Relaxed structures: CsH

In CsH, one Cs atom in 18 was replaced by Rb or Ba. All runs used one cell of 36 atoms, in which the atoms and the lattice relaxed.

CsH (P-6m2), relaxed in r2SCAN (VASP):
{"group": "P-6m2", "cell": {"a": 4.314, "c": 3.935}, "sites": [["Cs", "1a", 0, 0, 0], ["H", "1f", "2/3", "1/3", 0.5]]}

CsH (P-6m2), relaxed in PBEsol (VASP):
{"group": "P-6m2", "cell": {"a": 4.231, "c": 3.839}, "sites": [["Cs", "1a", 0, 0, 0], ["H", "1f", "2/3", "1/3", 0.5]]}

CsH (P-6m2), relaxed in SOGGA (VASP):
{"group": "P-6m2", "cell": {"a": 4.216, "c": 3.826}, "sites": [["Cs", "1a", 0, 0, 0], ["H", "1f", "2/3", "1/3", 0.5]]}

Rb substituting for Cs in CsH (P-6m2), 1 in 18, relaxed in r2SCAN (VASP):
{"group": "R3m", "cell": {"a": 12.9, "c": 23.535}, "sites": [["Cs", "3a", 0, 0, 0.1658], ["Cs", "3a", 0, 0, 0.333], ["Cs", "3a", 0, 0, 0.5002], ["Cs", "3a", 0, 0, 0.667], ["Cs", "3a", 0, 0, 0.834], ["Cs", "18c", 0.0001, 0.3341, 0.5], ["Cs", "18c", 0.0013, 0.3339, 0.6667], ["H", "9b", 0.1082, 0.2164, 0.0813], ["H", "9b", 0.1082, 0.2164, 0.9187], ["H", "9b", 0.1107, 0.5554, 0.9163], ["H", "9b", 0.1109, 0.5554, 0.0836], ["H", "9b", 0.111, 0.5555, 0.417], ["H", "9b", 0.1111, 0.5556, 0.2497], ["Rb", "3a", 0, 0, 0]]}

Rb substituting for Cs in CsH (P-6m2), 1 in 18, relaxed in PBEsol (VASP):
{"group": "R3m", "cell": {"a": 12.659, "c": 22.977}, "sites": [["Cs", "3a", 0, 0, 0.1663], ["Cs", "3a", 0, 0, 0.3332], ["Cs", "3a", 0, 0, 0.5002], ["Cs", "3a", 0, 0, 0.6669], ["Cs", "3a", 0, 0, 0.8336], ["Cs", "18c", 0, 0.334, 0.5], ["Cs", "18c", 0.0012, 0.3338, 0.6667], ["H", "9b", 0.1085, 0.2169, 0.9184], ["H", "9b", 0.1085, 0.2169, 0.0816], ["H", "9b", 0.1106, 0.5553, 0.9164], ["H", "9b", 0.1109, 0.5554, 0.4169], ["H", "9b", 0.1109, 0.5554, 0.0837], ["H", "9b", 0.1111, 0.5555, 0.2497], ["Rb", "3a", 0, 0, 0]]}

Rb substituting for Cs in CsH (P-6m2), 1 in 18, relaxed in SOGGA (VASP):
{"group": "R3m", "cell": {"a": 12.616, "c": 22.9}, "sites": [["Cs", "3a", 0, 0, 0.1665], ["Cs", "3a", 0, 0, 0.3333], ["Cs", "3a", 0, 0, 0.5002], ["Cs", "3a", 0, 0, 0.6668], ["Cs", "3a", 0, 0, 0.8334], ["Cs", "18c", 0, 0.334, 0.5], ["Cs", "18c", 0.0011, 0.3337, 0.6667], ["H", "9b", 0.1085, 0.217, 0.0816], ["H", "9b", 0.1085, 0.217, 0.9183], ["H", "9b", 0.1107, 0.5553, 0.9165], ["H", "9b", 0.1109, 0.5554, 0.0837], ["H", "9b", 0.111, 0.5555, 0.4168], ["H", "9b", 0.1111, 0.5555, 0.2497], ["Rb", "3a", 0, 0, 0]]}

Ba substituting for Cs in CsH (P-6m2), 1 in 18, spin-polarized, relaxed in r2SCAN (VASP):
{"group": "R3m", "cell": {"a": 12.847, "c": 23.544}, "sites": [["Ba", "3a", 0, 0, 0.9986], ["Cs", "3a", 0, 0, 0.1683], ["Cs", "3a", 0, 0, 0.3344], ["Cs", "3a", 0, 0, 0.5007], ["Cs", "3a", 0, 0, 0.666], ["Cs", "3a", 0, 0, 0.8304], ["Cs", "18c", 0.0002, 0.3315, 0.8339], ["Cs", "18c", 0.0023, 0.3356, 0.3336], ["H", "9b", 0.0969, 0.1938, 0.0723], ["H", "9b", 0.0977, 0.1953, 0.926], ["H", "9b", 0.1097, 0.5549, 0.9149], ["H", "9b", 0.1099, 0.555, 0.0851], ["H", "9b", 0.1102, 0.5551, 0.4179], ["H", "9b", 0.1104, 0.5552, 0.2494]]}

Ba substituting for Cs in CsH (P-6m2), 1 in 18, spin-polarized, relaxed in PBEsol (VASP):
{"group": "R3m", "cell": {"a": 12.588, "c": 22.954}, "sites": [["Ba", "3a", 0, 0, 0.9984], ["Cs", "3a", 0, 0, 0.1683], ["Cs", "3a", 0, 0, 0.3344], ["Cs", "3a", 0, 0, 0.5007], ["Cs", "3a", 0, 0, 0.6658], ["Cs", "3a", 0, 0, 0.8302], ["Cs", "18c", 0.0004, 0.3318, 0.8339], ["Cs", "18c", 0.0023, 0.3355, 0.3336], ["H", "9b", 0.0976, 0.1952, 0.0725], ["H", "9b", 0.0983, 0.1967, 0.9257], ["H", "9b", 0.1099, 0.5549, 0.9152], ["H", "9b", 0.1099, 0.555, 0.2495], ["H", "9b", 0.11, 0.555, 0.0852], ["H", "9b", 0.1101, 0.5551, 0.4177]]}

Ba substituting for Cs in CsH (P-6m2), 1 in 18, spin-polarized, relaxed in SOGGA (VASP):
{"group": "R3m", "cell": {"a": 12.538, "c": 22.869}, "sites": [["Ba", "3a", 0, 0, 0.9982], ["Cs", "3a", 0, 0, 0.1684], ["Cs", "3a", 0, 0, 0.3344], ["Cs", "3a", 0, 0, 0.5009], ["Cs", "3a", 0, 0, 0.6659], ["Cs", "3a", 0, 0, 0.8303], ["Cs", "18c", 0.0006, 0.3318, 0.8339], ["Cs", "18c", 0.0024, 0.3355, 0.3335], ["H", "9b", 0.0977, 0.1954, 0.0726], ["H", "9b", 0.0986, 0.1972, 0.9256], ["H", "9b", 0.1099, 0.5549, 0.2495], ["H", "9b", 0.11, 0.555, 0.9153], ["H", "9b", 0.11, 0.555, 0.0853], ["H", "9b", 0.1102, 0.5551, 0.4176]]}
